Relaxed structures: MgAl2Se4

In MgAl2Se4, one Se atom in 20 was replaced by Cl, As or Te. All runs used one cell of 35 atoms, in which the atoms and the lattice relaxed.

MgAl2Se4 (I-42m), relaxed in PBEsol:
{"group": "I-42m", "cell": {"a": 5.432, "c": 11.727}, "sites": [["Al", "4d", 0, 0.5, 0.25], ["Mg", "2a", 0, 0, 0], ["Se", "8i", 0.2273, 0.2273, 0.3738]]}

Cl substituting for Se in MgAl2Se4 (I-42m), 1 in 20, relaxed in PBEsol:
35
Lattice="-2.6172 8.178 -5.7765 8.2432 2.8319 -5.8108 -8.2186 -2.8571 -5.7884" pbc="T T T"
Mg -2.583 8.124 -17.349
Al -2.777 5.26 -14.457
Al 0.276 8.359 -14.444
Cl -1.245 6.814 -13.264
Se -4.015 3.795 -13.02
Se 1.772 9.556 -12.997
Mg -5.378 5.402 -11.553
Mg 0.03 5.47 -11.566
Se -1.462 3.951 -10.154
Se 1.549 6.966 -10.162
Se -3.942 1.434 -10.113
Se 1.514 1.493 -10.147
Se -6.889 3.934 -10.088
Se -3.848 6.919 -10.139
Se 4.1 9.49 -10.124
Al -2.745 -0.082 -8.67
Al -5.389 2.699 -8.654
Al 0 2.676 -8.69
Al -2.643 5.442 -8.667
Al 2.73 5.427 -8.704
Al 0.099 8.207 -8.68
Se -4.261 -1.325 -7.258
Se -1.191 1.123 -7.259
Se 1.235 4.177 -7.272
Se 6.848 4.367 -7.257
Se -1.134 6.695 -7.25
Se -6.681 1.224 -7.235
Se -4.112 4.17 -7.226
Mg -2.637 2.654 -5.775
Mg 2.797 2.793 -5.791
Se 1.273 1.296 -4.361
Se -4.184 1.181 -4.346
Se -1.205 4.234 -4.331
Al -2.647 0.041 -2.877
Al 0.078 2.785 -2.881

Cl substituting for Se in MgAl2Se4 (I-42m), 1 in 20, relaxed in HSE06 (doubtful: this method may have relaxed the cell to another structure than the given one):
35
Lattice="-2.63 8.2063 -5.8678 8.2916 2.8474 -5.8982 -8.2847 -2.8989 -5.9133" pbc="T T T"
Al 0.341 8.444 -14.731
Al -2.817 5.189 -14.617
Se 1.776 9.665 -13.28
Cl -0.901 7.341 -13.232
Mg -5.404 5.361 -11.793
Mg -0.001 5.527 -11.81
Mg 5.672 10.974 -11.713
Se -4.033 1.361 -10.271
Se 1.473 1.439 -10.298
Se -1.446 3.986 -10.328
Se -3.91 6.884 -10.313
Se 1.514 6.92 -10.28
Se -6.912 3.968 -10.232
Se 4.161 9.515 -10.213
Al -2.792 -0.14 -8.851
Al -0.041 2.648 -8.867
Al 2.701 5.386 -8.853
Al -5.443 2.667 -8.823
Al -2.672 5.434 -8.845
Al 0.098 8.207 -8.816
Se -1.291 1.136 -7.455
Se -4.278 -1.417 -7.438
Se -6.808 1.244 -7.424
Se -4.132 4.13 -7.422
Se 1.227 4.097 -7.439
Se 6.93 4.313 -7.413
Se 4.128 6.583 -7.363
Se -1.196 6.716 -7.418
Mg -2.672 2.664 -5.897
Mg 2.8 2.791 -5.891
Se -4.187 1.201 -4.415
Se 1.317 1.327 -4.377
Se -1.267 4.185 -4.365
Al -2.645 0.049 -2.981
Al 0.062 2.788 -2.936

As substituting for Se in MgAl2Se4 (I-42m), 1 in 20, spin-polarized, relaxed in PBEsol:
35
Lattice="-2.6586 8.1166 -5.9325 8.1269 2.7838 -5.8936 -8.1552 -2.7564 -5.9203" pbc="T T T"
Al -2.762 5.453 -14.836
Al 0.007 8.209 -14.815
Se -3.968 3.949 -13.364
As -1.48 6.923 -13.377
Se 1.542 9.4 -13.361
Mg -0.047 0.046 -11.797
Mg -5.394 5.426 -11.832
Mg -0.096 5.51 -11.698
Se 1.496 1.557 -10.411
Se -6.863 3.931 -10.359
Se 3.918 9.386 -10.431
Se -3.962 1.473 -10.31
Se -1.487 3.902 -10.283
Se -3.873 6.861 -10.329
Se 1.497 6.923 -10.299
Al -2.734 -0.039 -8.899
Al -5.43 2.719 -8.859
Al 0.05 2.697 -8.883
Al 2.722 5.434 -8.856
Al -2.682 5.398 -8.828
Al 0.035 8.158 -8.841
Se -1.121 1.096 -7.453
Se -4.225 -1.202 -7.397
Se -6.749 1.304 -7.411
Se -4.122 4.112 -7.377
Se 1.25 4.173 -7.407
Se 6.658 4.278 -7.396
Se -1.195 6.66 -7.4
Mg -2.614 2.611 -5.915
Mg 2.743 2.726 -5.89
Se -1.216 4.185 -4.461
Se -4.155 1.196 -4.434
Se 1.243 1.272 -4.389
Al -0.009 2.754 -2.953
Al -2.686 -0.004 -2.95

As substituting for Se in MgAl2Se4 (I-42m), 1 in 20, spin-polarized, relaxed in r2SCAN:
35
Lattice="-2.694 8.1825 -5.9965 8.1855 2.7906 -5.9567 -8.2143 -2.7623 -5.9836" pbc="T T T"
Al -2.791 5.479 -14.994
Al 0.012 8.277 -14.976
As -1.388 6.869 -13.567
Se -4.034 4.009 -13.528
Se 1.502 9.521 -13.53
Mg -5.442 5.474 -11.968
Mg -0.048 0.049 -11.928
Mg -0.056 5.509 -11.816
Se 1.452 1.531 -10.461
Se 3.977 9.496 -10.484
Se -4.026 1.459 -10.393
Se -6.891 4.009 -10.446
Se -1.474 3.974 -10.36
Se -3.956 6.896 -10.416
Se 1.473 6.941 -10.374
Al -2.758 -0.017 -8.979
Al 0.02 2.722 -8.955
Al -5.475 2.751 -8.966
Al -2.72 5.453 -8.933
Al 2.731 5.471 -8.945
Al 0.022 8.218 -8.942
Se -4.222 -1.247 -7.505
Se -1.205 1.174 -7.536
Se -6.82 1.338 -7.541
Se -4.155 4.143 -7.5
Se 1.277 4.182 -7.509
Se 6.739 4.266 -7.512
Se -1.256 6.748 -7.516
Mg -2.681 2.661 -5.992
Mg 2.751 2.755 -5.958
Se -1.271 4.176 -4.483
Se -4.169 1.251 -4.448
Se 1.288 1.305 -4.415
Al -2.712 0.009 -2.991
Al -0.011 2.764 -2.999

As substituting for Se in MgAl2Se4 (I-42m), 1 in 20, spin-polarized, relaxed in HSE06:
35
Lattice="-2.6935 8.1809 -6.0216 8.1817 2.7901 -5.9805 -8.2113 -2.7609 -6.0082" pbc="T T T"
Al -2.796 5.476 -15.059
Al 0.014 8.282 -15.039
Se -4.034 4.008 -13.589
As -1.38 6.859 -13.63
Se 1.5 9.523 -13.59
Mg -0.048 0.05 -11.977
Mg -5.44 5.473 -12.018
Mg -0.053 5.504 -11.86
Se 1.448 1.531 -10.497
Se -6.888 4.013 -10.483
Se -3.955 6.894 -10.455
Se 3.973 9.496 -10.521
Se -4.026 1.46 -10.428
Se -1.475 3.973 -10.395
Se 1.472 6.939 -10.41
Al -2.758 -0.015 -9.013
Al 0.017 2.72 -8.989
Al -5.475 2.752 -9.002
Al -2.721 5.453 -8.97
Al 2.728 5.469 -8.981
Al 0.021 8.218 -8.978
Se -1.206 1.174 -7.571
Se -6.818 1.339 -7.58
Se -1.258 6.749 -7.553
Se -4.218 -1.249 -7.54
Se -4.154 4.143 -7.536
Se 1.276 4.18 -7.544
Se 6.738 4.265 -7.548
Mg -2.682 2.66 -6.02
Mg 2.75 2.757 -5.981
Se -4.167 1.251 -4.462
Se -1.274 4.173 -4.497
Se 1.289 1.306 -4.428
Al -2.709 0.011 -3.004
Al -0.011 2.764 -3.012

Te substituting for Se in MgAl2Se4 (I-42m), 1 in 20, relaxed in PBEsol:
35
Lattice="-2.721 8.1844 -5.9049 8.1816 2.7487 -5.885 -8.1959 -2.7342 -5.8981" pbc="T T T"
Mg -2.733 8.198 -17.681
Al -2.803 5.412 -14.771
Al 0.058 8.278 -14.778
Se -3.997 3.934 -13.281
Se 1.525 9.496 -13.3
Te -1.537 7.014 -13.145
Mg -5.438 5.466 -11.809
Mg 0.099 5.356 -11.706
Se -3.988 1.49 -10.321
Se 1.461 1.531 -10.312
Se -6.936 3.992 -10.33
Se -1.498 3.957 -10.279
Se -3.965 6.948 -10.303
Se 1.509 6.928 -10.266
Se 3.949 9.443 -10.327
Al -2.768 0.001 -8.862
Al -5.457 2.752 -8.873
Al -0.031 2.717 -8.826
Al 2.709 5.431 -8.811
Al -2.73 5.466 -8.848
Al 0.006 8.18 -8.844
Se -4.217 -1.259 -7.395
Se -6.659 1.228 -7.436
Se -1.325 1.266 -7.397
Se -4.233 4.235 -7.409
Se 1.213 4.192 -7.373
Se 6.732 4.255 -7.382
Se -1.245 6.703 -7.397
Mg 2.723 2.734 -5.896
Mg -2.773 2.756 -5.898
Se -4.209 1.241 -4.4
Se 1.257 1.25 -4.396
Se -1.249 4.207 -4.422
Al -2.698 0.038 -2.95
Al 0.015 2.743 -2.961

Te substituting for Se in MgAl2Se4 (I-42m), 1 in 20, relaxed in r2SCAN:
35
Lattice="-2.7351 8.2333 -5.976 8.2281 2.7668 -5.9554 -8.2425 -2.7513 -5.9683" pbc="T T T"
Al -2.821 5.444 -14.952
Al 0.06 8.329 -14.956
Se -4.055 3.992 -13.473
Se 1.504 9.586 -13.492
Te -1.518 7.028 -13.337
Mg -0.014 0.016 -11.919
Mg -5.47 5.5 -11.949
Mg 0.096 5.392 -11.847
Se -4.042 1.468 -10.411
Se 1.439 1.507 -10.405
Se -6.94 4.048 -10.422
Se -1.472 4.014 -10.369
Se 1.484 6.937 -10.358
Se -4.019 6.957 -10.394
Se 4.002 9.533 -10.422
Al -2.782 0.002 -8.967
Al -5.487 2.767 -8.976
Al -2.745 5.499 -8.952
Al -0.028 2.735 -8.932
Al 2.725 5.465 -8.917
Al 0.007 8.231 -8.948
Se -6.734 1.271 -7.552
Se -4.209 -1.296 -7.514
Se -1.359 1.306 -7.519
Se -4.222 4.224 -7.526
Se 1.257 4.184 -7.492
Se 6.8 4.25 -7.503
Se -1.283 6.777 -7.515
Mg -2.785 2.765 -5.971
Mg 2.744 2.75 -5.964
Se -4.201 1.28 -4.423
Se 1.299 1.291 -4.416
Se -1.289 4.196 -4.445
Al -2.714 0.037 -2.987
Al 0.015 2.759 -2.996

Te substituting for Se in MgAl2Se4 (I-42m), 1 in 20, relaxed in HSE06:
35
Lattice="-2.737 8.2266 -6.0022 8.2251 2.7664 -5.975 -8.2449 -2.7475 -5.9938" pbc="T T T"
Al -2.824 5.444 -15.005
Al 0.053 8.325 -15.011
Se -4.063 3.992 -13.532
Se 1.495 9.582 -13.549
Te -1.526 7.027 -13.392
Mg -0.018 0.02 -11.963
Mg -5.478 5.498 -11.998
Mg 0.088 5.394 -11.893
Se -6.942 4.046 -10.456
Se 4.007 9.525 -10.454
Se -4.048 1.466 -10.447
Se 1.436 1.506 -10.438
Se -1.474 4.011 -10.406
Se -4.023 6.949 -10.435
Se 1.48 6.933 -10.396
Al -2.785 0.003 -9.003
Al -0.031 2.735 -8.967
Al -5.49 2.765 -9.011
Al -2.749 5.495 -8.99
Al 2.722 5.463 -8.954
Al 0.004 8.226 -8.987
Se -4.212 -1.293 -7.55
Se -6.742 1.272 -7.589
Se -1.362 1.306 -7.555
Se -4.223 4.221 -7.562
Se -1.288 6.773 -7.555
Se 1.253 4.185 -7.529
Se 6.798 4.246 -7.534
Mg -2.784 2.767 -5.995
Mg 2.735 2.753 -5.989
Se -1.29 4.193 -4.455
Se -4.198 1.281 -4.438
Se 1.298 1.29 -4.43
Al -2.714 0.036 -3
Al 0.013 2.755 -3.008
